Relaxed structures: Ta2CrC3

Biaxial strain was applied to Ta2CrC3 in the (001) plane. Positive strain is tensile. Indices refer to the conventional cell of the ordered crystal (Immm). On the cubic axes of the simpler crystal in which Cr and Ta aren't told apart, (001) is of the type {110}. The atoms and the rest of the lattice relaxed, so that the only stress is the imposed one.

Ta2CrC3 (Immm), -2% biaxial strain in the (001) plane, spin-polarized, relaxed in PBEsol (VASP):
{"group": "Immm", "cell": {"a": 3.035, "b": 4.283, "c": 9.292}, "sites": [["C", "2d", 0, 0.5, 0], ["C", "4j", 0, 0.5, 0.339], ["Cr", "2a", 0, 0, 0], ["Ta", "4i", 0, 0, 0.3373]]}

Ta2CrC3 (Immm), -1% biaxial strain in the (001) plane, spin-polarized, relaxed in PBEsol (VASP):
{"group": "Immm", "cell": {"a": 3.066, "b": 4.327, "c": 9.225}, "sites": [["C", "2d", 0, 0.5, 0], ["C", "4j", 0, 0.5, 0.3392], ["Cr", "2a", 0, 0, 0], ["Ta", "4i", 0, 0, 0.3365]]}

Ta2CrC3 (Immm), +1% biaxial strain in the (001) plane, spin-polarized, relaxed in PBEsol (VASP):
{"group": "Immm", "cell": {"a": 3.128, "b": 4.415, "c": 9.093}, "sites": [["C", "2d", 0, 0.5, 0], ["C", "4j", 0, 0.5, 0.3394], ["Cr", "2a", 0, 0, 0], ["Ta", "4i", 0, 0, 0.3348]]}

Ta2CrC3 (Immm), +2% biaxial strain in the (001) plane, spin-polarized, relaxed in PBEsol (VASP):
{"group": "Immm", "cell": {"a": 3.159, "b": 4.458, "c": 9.03}, "sites": [["C", "2d", 0, 0.5, 0], ["C", "4j", 0, 0.5, 0.3396], ["Cr", "2a", 0, 0, 0], ["Ta", "4i", 0, 0, 0.3339]]}

Ta2CrC3 (Immm), +2% biaxial strain in the (001) plane, other dimensions held, spin-polarized, relaxed in PBEsol (VASP):
{"group": "Immm", "cell": {"a": 3.159, "b": 4.458, "c": 9.159}, "sites": [["C", "2d", 0, 0.5, 0], ["C", "4j", 0, 0.5, 0.3387], ["Cr", "2a", 0, 0, 0], ["Ta", "4i", 0, 0, 0.3351]]}
